Relaxed structures: ZrCo6Ge6

In ZrCo6Ge6, one Ge atom in 12 (site 3 of 3) was replaced by Si or As. All runs used one cell of 26 atoms, in which the atoms and the lattice relaxed.

ZrCo6Ge6 (Immm), relaxed in r2SCAN:
{"group": "Immm", "cell": {"a": 5.035, "b": 7.674, "c": 8.685}, "sites": [["Co", "4h", 0, 0.246, 0.5], ["Co", "8k", 0.25, 0.25, 0.25], ["Ge", "4g", 0, 0.3411, 0], ["Ge", "4i", 0, 0, 0.3331], ["Ge", "4j", 0, 0.5, 0.3357], ["Zr", "2a", 0, 0, 0]]}

ZrCo6Ge6 (Immm), relaxed in PBEsol:
{"group": "Immm", "cell": {"a": 5.004, "b": 7.677, "c": 8.633}, "sites": [["Co", "4h", 0, 0.2475, 0.5], ["Co", "8k", 0.25, 0.25, 0.25], ["Ge", "4g", 0, 0.3408, 0], ["Ge", "4i", 0, 0, 0.3337], ["Ge", "4j", 0, 0.5, 0.3347], ["Zr", "2a", 0, 0, 0]]}

Si substituting for Ge (site 3 of 3) in ZrCo6Ge6 (Immm), 1 in 12, relaxed in r2SCAN:
26
Lattice="-2.511 3.8251 -4.333 -2.511 -3.8251 -4.333 -7.5347 -3.8251 4.3339" pbc="T T T"
Ge -5.008 0 -5.782
Zr -12.539 -3.825 -4.321
Zr -7.553 -3.825 -4.318
Co -10.05 -1.921 -4.32
Co -5.019 -1.883 -4.335
Ge -7.53 -1.216 -4.336
Co -5.019 1.883 -4.335
Si -10.045 -3.825 -2.908
Ge -5.024 -3.825 -2.91
Ge -5.023 0 -2.88
Co -11.288 -5.702 -2.176
Co -8.802 -5.699 -2.172
Co -6.283 -5.736 -2.163
Co -8.802 -1.951 -2.172
Co -11.288 -1.948 -2.176
Co -6.283 -1.914 -2.163
Co -3.762 -1.912 -2.17
Co -3.762 1.912 -2.17
Ge -7.548 -3.825 -1.432
Ge -7.543 0 -1.418
Ge -2.502 0 -1.426
Ge -10.049 -5.038 -0.012
Ge -10.049 -2.612 -0.012
Ge -5.019 -2.609 -0.003
Co -7.539 -1.904 0.013
Ge -7.534 -3.825 1.447

Si substituting for Ge (site 3 of 3) in ZrCo6Ge6 (Immm), 1 in 12, relaxed in PBEsol:
26
Lattice="-2.496 3.8273 -4.3083 -2.496 -3.8273 -4.3083 -7.4895 -3.8273 4.3091" pbc="T T T"
Ge -4.98 0 -5.742
Zr -12.465 -3.827 -4.296
Zr -7.506 -3.827 -4.295
Co -9.99 -1.933 -4.297
Co -4.987 -1.896 -4.309
Ge -7.486 -1.22 -4.311
Co -4.987 1.896 -4.309
Si -9.985 -3.827 -2.882
Ge -4.994 -3.827 -2.884
Ge -4.993 0 -2.869
Co -11.222 -5.706 -2.164
Co -8.749 -5.704 -2.161
Co -6.245 -5.739 -2.151
Co -8.749 -1.951 -2.161
Co -11.222 -1.949 -2.164
Co -6.245 -1.915 -2.151
Co -3.74 -1.912 -2.156
Co -3.74 1.912 -2.156
Ge -7.501 -3.827 -1.42
Ge -7.499 0 -1.422
Ge -2.486 0 -1.426
Ge -9.989 -5.044 -0.011
Ge -9.989 -2.611 -0.011
Ge -4.99 -2.608 -0.003
Co -7.494 -1.894 0.012
Ge -7.489 -3.827 1.434

As substituting for Ge (site 3 of 3) in ZrCo6Ge6 (Immm), 1 in 12, relaxed in r2SCAN:
26
Lattice="-2.52 3.8271 -4.3535 -2.52 -3.8271 -4.3535 -7.5609 -3.8271 4.354" pbc="T T T"
Co -3.779 -1.891 -6.53
Co -3.779 1.891 -6.53
Ge -5.076 0 -5.784
Co -5.036 -1.889 -4.353
Ge -7.552 -1.22 -4.36
Co -5.036 1.889 -4.353
Zr -12.59 -3.827 -4.347
Zr -7.571 -3.827 -4.347
Ge -2.527 -1.217 -4.335
Ge -2.527 1.217 -4.335
As -10.08 -3.827 -2.956
Ge -5.04 -3.827 -2.929
Ge -5.035 0 -2.898
Co -8.827 -5.714 -2.171
Co -8.827 -1.94 -2.171
Co -6.3 -1.913 -2.177
Co -3.778 -1.91 -2.178
Co -3.778 1.91 -2.178
Ge -7.57 0 -1.492
Ge -7.525 -3.827 -1.421
Ge -2.512 0 -1.432
Co -7.562 -5.731 -0.001
Ge -5.032 -2.607 -0.006
Co -7.562 -1.923 -0.001
Ge -7.567 -3.827 1.458
Co -3.78 -1.914 2.177

As substituting for Ge (site 3 of 3) in ZrCo6Ge6 (Immm), 1 in 12, relaxed in PBEsol:
26
Lattice="-2.5037 3.8295 -4.3264 -2.5037 -3.8295 -4.3264 -7.5121 -3.8295 4.327" pbc="T T T"
Co -6.258 -1.918 -6.483
Ge -5.038 0 -5.742
Zr -12.507 -3.83 -4.318
Zr -7.524 -3.83 -4.318
Co -4.996 -1.901 -4.323
Ge -7.505 -1.223 -4.332
Ge -2.51 -1.219 -4.312
Ge -2.51 1.219 -4.312
Co -4.996 1.901 -4.323
As -10.016 -3.83 -2.928
Ge -5.006 -3.83 -2.901
Ge -5.002 0 -2.883
Co -11.267 -5.721 -2.164
Co -8.768 -5.717 -2.166
Co -11.267 -1.938 -2.164
Co -8.768 -1.942 -2.166
Co -6.26 -1.915 -2.164
Co -3.755 -1.912 -2.157
Ge -7.521 0 -1.487
Ge -7.481 -3.83 -1.411
Ge -2.495 0 -1.429
Co -7.521 -5.747 -0.004
Ge -5.001 -2.606 -0.005
Co -7.521 -1.912 -0.004
Ge -7.519 -3.83 1.443
Co -3.757 -1.914 2.162
